Relaxed structures: CaMg6La

In CaMg6La, every La atom was replaced by Ce, Pr or Lu. Each began in the structure of CaMg6La, and the atoms and the lattice relaxed within its symmetry.

CaMg6La (P-6m2), relaxed in PBEsol+U (our DFT code):
{"group": "P-6m2", "cell": {"a": 6.834, "c": 5.253}, "sites": [["Ca", "1a", 0, 0, 0], ["La", "1f", "2/3", "1/3", 0.5], ["Mg", "3j", 0.0119, 0.5059, 0], ["Mg", "3k", 0.1753, 0.3505, 0.5]]}

CaMg6La (P-6m2), relaxed in BEEF-vdW (VASP):
{"group": "P-6m2", "cell": {"a": 6.933, "c": 5.288}, "sites": [["Ca", "1a", 0, 0, 0], ["La", "1f", "2/3", "1/3", 0.5], ["Mg", "3j", 0.0154, 0.5077, 0], ["Mg", "3k", 0.1768, 0.3536, 0.5]]}

CaMg6Pr (P-6m2), spin-polarized, relaxed in PBEsol (VASP):
{"group": "P-6m2", "cell": {"a": 6.779, "c": 5.233}, "sites": [["Ca", "1a", 0, 0, 0], ["Mg", "3j", 0.0068, 0.5034, 0], ["Mg", "3k", 0.1753, 0.3505, 0.5], ["Pr", "1f", "2/3", "1/3", 0.5]]}

CaMg6Pr (P-6m2), spin-polarized, relaxed in BEEF-vdW (VASP):
{"group": "P-6m2", "cell": {"a": 6.903, "c": 5.297}, "sites": [["Ca", "1a", 0, 0, 0], ["Mg", "3j", 0.0133, 0.5066, 0], ["Mg", "3k", 0.1767, 0.3533, 0.5], ["Pr", "1f", "2/3", "1/3", 0.5]]}

CaMg6Lu (P-6m2), relaxed in PBEsol+U (our DFT code):
{"group": "P-6m2", "cell": {"a": 6.649, "c": 5.188}, "sites": [["Ca", "1a", 0, 0, 0], ["Lu", "1f", "2/3", "1/3", 0.5], ["Mg", "3j", 0.002, 0.501, 0], ["Mg", "3k", 0.1737, 0.3474, 0.5]]}

CaMg6Lu (P-6m2), relaxed in BEEF-vdW (VASP):
{"group": "P-6m2", "cell": {"a": 6.725, "c": 5.23}, "sites": [["Ca", "1a", 0, 0, 0], ["Lu", "1f", "2/3", "1/3", 0.5], ["Mg", "3j", 0.0042, 0.5021, 0], ["Mg", "3k", 0.1746, 0.3492, 0.5]]}

CaMg6Lu (P-6m2), relaxed in r2SCAN (our DFT code):
{"group": "P-6m2", "cell": {"a": 6.704, "c": 5.205}, "sites": [["Ca", "1a", 0, 0, 0], ["Lu", "1f", "2/3", "1/3", 0.5], ["Mg", "3j", 0.0045, 0.5022, 0], ["Mg", "3k", 0.1752, 0.3504, 0.5]]}
